Computed properties of Zn8SeS3Te4 (I-4m2)

Zn8SeS3Te4 was built from Cd2SeTe (P3m1; itself made from CdSe by substitution) by relaxing it anew from a structure of space group P-4m2, then replacing Cd by Zn, then replacing 75% of the Se by S in an ordered pattern.

Structure relaxed by PBEsol in the program VASP. Also run on that structure: the hybrid HSE06@PBE (GPAW). Relaxed separately: the machine-learned potential PET-OMAD-S.

Computing times, on virtual CPUs of a shared server
Method | k-points | One run
PBEsol (VASP) | 4×4×4 | not given
HSE06@PBE (GPAW) | 2×2×2 | 2.8 min on 4 CPUs
PET-OMAD-S | n/a | under 1 s on 1 CPU
One run is the wall time to compute the 16-atom cell from scratch, at fixed geometry with those k-points, plus any analysis of its bands, orbitals and charges, which differs between methods.

Spin-orbit coupling is left out of the properties listed below, though the crystal holds Te. The formation energy's elemental references include the S8 molecule.

The crystal is tetragonal (I-4m2). Its primitive cell in fractional coordinates:
a, b, c = 8.128, 8.128, 8.128 Å; α, β, γ = 89.67°, 60.19°, 119.81°
S 0.5 0.25 0.75
S 0 0.2486 0.2514
S 0 0.7514 0.7486
Se 0.5 0.75 0.25
Zn 0.2418 0.6038 0.138
Zn 0.2511 0.1108 0.6404
Zn 0.7489 0.6085 0.6404
Zn 0.7582 0.1202 0.138
Zn 0.2511 0.1404 0.1085
Zn 0.2418 0.638 0.6202
Zn 0.7489 0.1404 0.6108
Zn 0.7582 0.638 0.1038
Te 0 0.7501 0.2501
Te 0 0.2499 0.7499
Te 0.5003 0.7501 0.7499
Te 0.4997 0.2499 0.2501

Band gap (eV): PBEsol gives 0.88, HSE06@PBE gives 1.83
Formation energy (eV/atom): PBEsol gives −0.534, PET-OMAD-S gives −0.546
Volume per atom (Å³): PBEsol gives 23.80, PET-OMAD-S gives 23.81
Bulk modulus (GPa): PET-OMAD-S gives 58

In PBEsol the gap is direct in this ordered cell; the conduction edge is mainly Zn s and S s. The force field Stillinger-Weber disagrees on the bulk modulus, giving 86 GPa.

At 0 K, PET-OMAD-S finds no imaginary vibration at the zone centre.